Crystal record: AgSn3 (P4/mmm)

This crystal was modelled from AgIn3 (P4/mmm) by replacing In by Sn. Relaxed with PBEsol (VASP) in place of PBEsol (our DFT code), this cell has proportions that differ by 14%, so its geometry is uncertain.

Method
Our DFT code relaxed the cell in PBEsol, with our DFT code's soft PAW datasets, plane waves to 420 eV, Gaussian smearing of 0.1 eV. A copy was also relaxed with the hybrid HSE06 (our DFT code).

Computing times, on virtual CPUs of a shared AMD EPYC server
Method | k-points | One run
PBEsol (our DFT code) | 11×11×4 | 20 s on 1 CPU
r2SCAN (our DFT code) | 11×11×4 | 14 s on 1 CPU
HSE06 (our DFT code) | 9×9×3 | 35 s on 2 CPUs
HSEsol+SOC (our DFT code) | 9×9×3 | 61 s on 8 CPUs
One run is the wall time to compute the 4-atom cell from scratch, at fixed geometry with those k-points, plus any analysis of its bands, orbitals and charges, which differs between methods.

The plasma energy is the unscreened one, from the bands' slopes on the Fermi surface, which was sampled on a fine grid of its own, and not on the k-mesh. It is not the plasmon's energy, which is shifted by transitions between bands. Among metals that have been measured, Drude fits to optical data mostly come within 10% of such values for simple and noble metals. They are up to about 40% lower for transition metals and their compounds, and lower still for strongly correlated ones. The mean over directions is a root mean square. The product ρλ of resistivity and mean free path follows from the Fermi surface alone, which was sampled on a fine grid of its own, and not on the k-mesh. It assumes one mean free path λ for all electrons, and gives neither ρ nor λ by itself. The smaller it is, the less resistivity a thin film's or wire's surfaces add. As a guide to real films it is rough: among metals that have been measured, fits to resistivity against thickness match it for some, and are larger for most, at times tenfold. The mean over directions is a harmonic one. HSE06 tends to make a metal's bands too wide and its moments too large, so a GGA is often nearer to measurement.

Structure
The crystal is tetragonal (P4/mmm). Its primitive cell in extended XYZ format, in Å:
4
Lattice="3.2311 0 0 0 3.2311 0 0 0 9.1384" pbc="T T T"
Ag 0 0 0
Sn 0 0 4.569
Sn 1.616 1.616 1.994
Sn 1.616 1.616 7.145

Properties
Method | Formation energy (eV/atom) | Volume per atom (Å³) | Drude plasma energy (mean over directions), in eV | Resistivity times mean free path, ρλ (mean over directions), in 10⁻¹⁶ Ω m²
PBEsol | 0.009 | 23.85 | 8.62 | 8.43
HSE06 | 0.142 | 24.49 | n/a | n/a

It has no band gap in PBEsol. It has none in HSE06 or HSEsol+SOC either. SG4 in the program VASP has no result, as its relaxation didn't settle in 14 steps.

Stability
At 0 K, PBEsol finds an imaginary vibration in a supercell of 128 atoms, which may only come from too few k-points, though PBEsol in the program VASP finds no imaginary vibration at the zone centre.